Computed properties of NaLiSn4O6 (P-3m1)

NaLiSn4O6 was modelled from NaTi2O3 (P-3m1) by making a 1 + 1 superlattice of Na and Li (0001) planes (on the ordered crystal's own axes), then replacing Ti by Sn.

How was it computed?
Structure relaxed by PBE in the program VASP. Relaxed separately: the machine-learned potential MACE-MPA-0.

Computing times, on virtual CPUs of a shared server
Method | k-points | One run
PBE (VASP) | 12×12×2 | not given
r2SCAN (GPAW) | 12×12×2 | 9.4 min on 8 CPUs
HSE06 (VASP) | 7×7×1 | not given
MACE-MPA-0 | n/a | under 1 s on 1 CPU
One run is the wall time to compute the 12-atom cell from scratch, at fixed geometry with those k-points, plus any analysis of its bands, orbitals and charges, which differs between methods.

An atom moved by 1.5 Å as the cell relaxed, so its bonds may not be those that it was built with. The cell's proportions changed by 25% as it relaxed. A machine-learned potential finds that this structure, once disturbed, distorts and gains at least 56 meV per atom. The density of states is a broadened average over interpolated bands, and can be 20% or more from the value at the Fermi level itself.

Where are the atoms?
data_NaLiSn4O6
_symmetry_space_group_name_H-M 'P-3m1'
_symmetry_Int_Tables_number 164
_cell_length_a 3.292
_cell_length_b 3.292
_cell_length_c 20.395
_cell_angle_alpha 90
_cell_angle_beta 90
_cell_angle_gamma 120
loop_
_atom_site_label
_atom_site_fract_x
_atom_site_fract_y
_atom_site_fract_z
O1 0.3333 0.6667 0.063
O2 0.6667 0.3333 0.4201
O3 0 0 0.3121
Li1 0 0 0
Na1 0 0 0.5
Sn1 0.6667 0.3333 0.1298
Sn2 0.3333 0.6667 0.3591

What is known of its stability?
At 0 K, MACE-MPA-0 finds it unstable, with imaginary vibration at the zone centre (down to 60i cm⁻¹).

What does the calculation predict?
Formation energy (eV/atom): PBE gives −1.293
Volume per atom (Å³): PBE gives 15.95, MACE-MPA-0 gives 16.79
Density of states within 0.4 eV of E_F (states/eV per atom): PBE gives 0.25

It has no band gap in PBE, and the states at the Fermi level are mainly O p, Sn p and Sn s.